Computed properties of NaLiSe (P4/nmm)

This crystal was derived from Cu2Se (Fm-3m) by replacing Cu by Na, then making a 1 + 1 superlattice of Na and Ag (001) planes, then replacing Ag by Li.

Method
PBEsol: plane-wave DFT (GPAW), gave the structure
PBEsol0: hybrid DFT (VASP), at the PBEsol geometry
PET-MAD-S 1.6+D3(BJ): machine-learned potential, relaxed for itself

Computing times, on virtual CPUs of a shared Intel Xeon server
Method | k-points | One run
PBEsol (GPAW) | 6×6×4 | 44 s on 2 CPUs
PBEsol0 (VASP) | 3×3×2 | not given
PET-MAD-S 1.6+D3(BJ) | n/a | under 1 s on 1 CPU
One run is the wall time to compute the 6-atom cell from scratch, at fixed geometry with those k-points, plus any analysis of its bands, orbitals and charges, which differs between methods.

Structure
The crystal is tetragonal (P4/nmm). Its primitive cell in fractional coordinates:
a, b, c = 4.512, 4.512, 6.39 Å; α, β, γ = 90°, 90°, 90°
Li 0.5 0 0.25
Li 0 0.5 0.25
Na 0 0.5 0.75
Na 0.5 0 0.75
Se 0 0 0.0321
Se 0.5 0.5 0.4679

Stability
At 0 K, PBEsol finds no imaginary vibration at the zone centre.

Properties
Property | PBEsol | PBEsol0 | PET-MAD-S 1.6+D3(BJ)
Band gap (eV) | 2.44 | 4.10 | n/a
Formation energy (eV/atom) | −1.119 | n/a | −1.355
Volume per atom (Å³) | 21.68 | n/a | 21.01
Bulk modulus (GPa) | 30 | n/a | 31
Harmonic-mean electron mass (m_e) | 0.249 | n/a | n/a
Harmonic-mean hole mass (m_e) | 0.74 | n/a | n/a
Shear modulus (GPa) | 19 | n/a | 20
Debye temperature from elasticity (K) | 308 | n/a | 317
Highest TO phonon at Γ (cm⁻¹) | 370 | n/a | 377

In PBEsol the gap is direct; the valence edge is mainly Se p; the conduction edge is mainly Se s and Na s.